Trigonal SnZr2S3Se3 from first principles

This crystal was modelled from HfZr2S3Se3 (P3m1; itself made from ZrS2 by substitution) by replacing Hf by Sn.

r2SCAN+rVV10: meta-GGA DFT (VASP), gave the structure
HSE06: hybrid DFT (VASP), at the r2SCAN+rVV10 geometry
rev-vdW-DF2: plane-wave DFT (VASP), relaxed for itself
revTPSS: meta-GGA DFT (VASP), at the r2SCAN+rVV10 geometry

Computing times, on virtual CPUs of a shared Intel Xeon server
Method | k-points | One run
r2SCAN+rVV10 (VASP) | 11×11×2 | 4.5 min on 2 CPUs
rev-vdW-DF2 (VASP) | 11×11×2 | 2.2 min on 8 CPUs
revTPSS (VASP) | 11×11×2 | 13 min on 1 CPU
HSE06 (VASP) | 6×6×1 | 5.6 min on 8 CPUs
One run is the wall time to compute the 9-atom cell from scratch, at fixed geometry with those k-points, plus any analysis of its bands, orbitals and charges, which differs between methods.

The formation energy's elemental references include the S8 molecule.

The crystal is trigonal (P3m1). Its primitive cell in POSCAR format:
SnZr2S3Se3
1.0
1.868 3.2355 0
1.868 -3.2355 0
0 0 -18.1551
S Se Zr Sn
3 3 2 1
Direct
0.6667 0.3333 0.4186
0.3333 0.6667 0.5824
0.6667 0.3333 0.0817
0.6667 0.3333 0.7479
0.3333 0.6667 0.9161
0.3333 0.6667 0.2507
0 0 0.0051
0 0 0.6587
0 0 0.3388

Zr has 3 S at 2.56 to 2.57 and 3 Se at 2.70 Å; Sn has 3 S at 2.60 and 3 Se at 2.69 Å.

Band gap (eV): r2SCAN+rVV10 gives 0.83, HSE06 gives 1.25, rev-vdW-DF2 gives 0.42, revTPSS gives 0.60
Formation energy (eV/atom): r2SCAN+rVV10 gives −1.311, rev-vdW-DF2 gives −1.164
Volume per atom (Å³): r2SCAN+rVV10 gives 24.38, rev-vdW-DF2 gives 24.09
Harmonic-mean electron mass (m_e): r2SCAN+rVV10 gives 0.478, revTPSS gives 0.458
Harmonic-mean hole mass (m_e): r2SCAN+rVV10 gives 0.36, revTPSS gives 0.33

In r2SCAN+rVV10 the gap is indirect; the valence edge is mainly Se p and S p.